Orthorhombic CeCuIn2 from first principles

This crystal was modelled from CePdIn2 (Cmcm) by replacing Pd by Cu.

The geometry is from PBEsol (GPAW, 550 eV cutoff) under symmetry constraints. Values from the machine-learned potential SevenNet-l3i5 follow a separate relaxation.

Computing times, on virtual CPUs of a shared Intel Xeon server
Method | k-points | One run
PBEsol (GPAW) | 10×10×6 | 12 min on 8 CPUs
SevenNet-l3i5 | n/a | under 1 s on 1 CPU
One run is the wall time to compute the 8-atom cell from scratch, at fixed geometry with those k-points, plus any analysis of its bands, orbitals and charges, which differs between methods.

The density of states is a broadened average over interpolated bands, and can be 20% or more from the value at the Fermi level itself. The spins were started parallel, and another order may lie lower. A review of the runs doubts the density of states, as the average over energy may be far from the value at the Fermi level itself, and can even change the other way.

data_CeCuIn2
_symmetry_space_group_name_H-M 'Cmcm'
_symmetry_Int_Tables_number 63
_cell_length_a 4.512
_cell_length_b 10.711
_cell_length_c 7.153
_cell_angle_alpha 90
_cell_angle_beta 90
_cell_angle_gamma 90
loop_
_atom_site_label
_atom_site_fract_x
_atom_site_fract_y
_atom_site_fract_z
Cu1 0 0.2075 0.25
In1 0 0.6359 0.0489
Ce1 0 0.0774 0.75

Method | Formation energy (eV/atom) | Spin moment per atom (μB) | Volume per atom (Å³) | Density of states at E_F (states/eV per atom)
PBEsol | −0.271 | 0.22 | 21.61 | 2.95
SevenNet-l3i5 | −0.279 | n/a | 22.95 | n/a

It has no band gap in PBEsol, and the states at the Fermi level are mainly Ce f.

At 0 K, SevenNet-l3i5 finds almost no stiffness against one strain.